Relaxed structures: Sc4C3

In Sc4C3, one C atom in 12 was replaced by F, Se or Br. All runs used one cell of 28 atoms, in which the atoms and the lattice relaxed.

F substituting for C in Sc4C3 (I-43d), 1 in 12, spin-polarized, relaxed in r2SCAN:
{"group": "P-4", "cell": {"a": 7.193, "c": 7.241}, "sites": [["C", "1a", 0, 0, 0], ["C", "2g", 0, 0.5, 0.2371], ["C", "4h", 0.1369, 0.7446, 0.619], ["C", "4h", 0.255, 0.3791, 0.8649], ["F", "1d", 0.5, 0.5, 0.5], ["Sc", "4h", 0.0449, 0.6979, 0.9194], ["Sc", "4h", 0.0499, 0.7959, 0.3214], ["Sc", "4h", 0.1888, 0.4384, 0.5714], ["Sc", "4h", 0.2971, 0.4427, 0.1621]]}

F substituting for C in Sc4C3 (I-43d), 1 in 12, spin-polarized, relaxed in PBEsol (doubtful):
{"group": "P-4", "cell": {"a": 7.109, "c": 7.194}, "sites": [["C", "1a", 0, 0, 0], ["C", "2g", 0, 0.5, 0.2387], ["C", "4h", 0.1299, 0.7439, 0.6192], ["C", "4h", 0.2555, 0.3828, 0.8643], ["F", "1d", 0.5, 0.5, 0.5], ["Sc", "4h", 0.0451, 0.6952, 0.9219], ["Sc", "4h", 0.051, 0.7992, 0.3196], ["Sc", "4h", 0.1872, 0.4383, 0.5687], ["Sc", "4h", 0.3002, 0.4404, 0.1635]]}

Se substituting for C in Sc4C3 (I-43d), 1 in 12, relaxed in r2SCAN:
{"group": "P-4", "cell": {"a": 7.354, "c": 7.212}, "sites": [["C", "1a", 0, 0, 0], ["C", "2g", 0, 0.5, 0.25], ["C", "4h", 0.1169, 0.7466, 0.6252], ["C", "4h", 0.2506, 0.3541, 0.8789], ["Sc", "4h", 0.0437, 0.798, 0.3256], ["Sc", "4h", 0.0505, 0.7066, 0.9279], ["Sc", "4h", 0.1721, 0.4347, 0.5911], ["Sc", "4h", 0.2905, 0.4529, 0.1689], ["Se", "1d", 0.5, 0.5, 0.5]]}

Se substituting for C in Sc4C3 (I-43d), 1 in 12, relaxed in PBEsol:
{"group": "P-4", "cell": {"a": 7.269, "c": 7.147}, "sites": [["C", "1a", 0, 0, 0], ["C", "2g", 0, 0.5, 0.2488], ["C", "4h", 0.1178, 0.7466, 0.6253], ["C", "4h", 0.2502, 0.357, 0.8778], ["Sc", "4h", 0.0459, 0.8001, 0.3232], ["Sc", "4h", 0.0523, 0.7038, 0.9298], ["Sc", "4h", 0.1715, 0.4327, 0.587], ["Sc", "4h", 0.2935, 0.4506, 0.1711], ["Se", "1d", 0.5, 0.5, 0.5]]}

Br substituting for C in Sc4C3 (I-43d), 1 in 12, spin-polarized, relaxed in r2SCAN:
{"group": "P-4", "cell": {"a": 7.409, "c": 7.151}, "sites": [["Br", "1d", 0.5, 0.5, 0.5], ["C", "1a", 0, 0, 0], ["C", "2g", 0, 0.5, 0.2474], ["C", "4h", 0.1323, 0.7448, 0.623], ["C", "4h", 0.254, 0.3407, 0.8773], ["Sc", "4h", 0.0457, 0.7939, 0.325], ["Sc", "4h", 0.0507, 0.709, 0.9262], ["Sc", "4h", 0.1669, 0.4321, 0.5939], ["Sc", "4h", 0.2849, 0.4488, 0.1648]]}

Br substituting for C in Sc4C3 (I-43d), 1 in 12, spin-polarized, relaxed in PBEsol (doubtful):
{"group": "P-4", "cell": {"a": 7.266, "c": 7.15}, "sites": [["Br", "1d", 0.5, 0.5, 0.5], ["C", "1a", 0, 0, 0], ["C", "2g", 0, 0.5, 0.2427], ["C", "4h", 0.1229, 0.7445, 0.623], ["C", "4h", 0.2524, 0.3564, 0.8754], ["Sc", "4h", 0.0463, 0.7988, 0.3217], ["Sc", "4h", 0.0514, 0.7026, 0.9287], ["Sc", "4h", 0.1679, 0.4293, 0.5857], ["Sc", "4h", 0.2928, 0.4475, 0.1676]]}
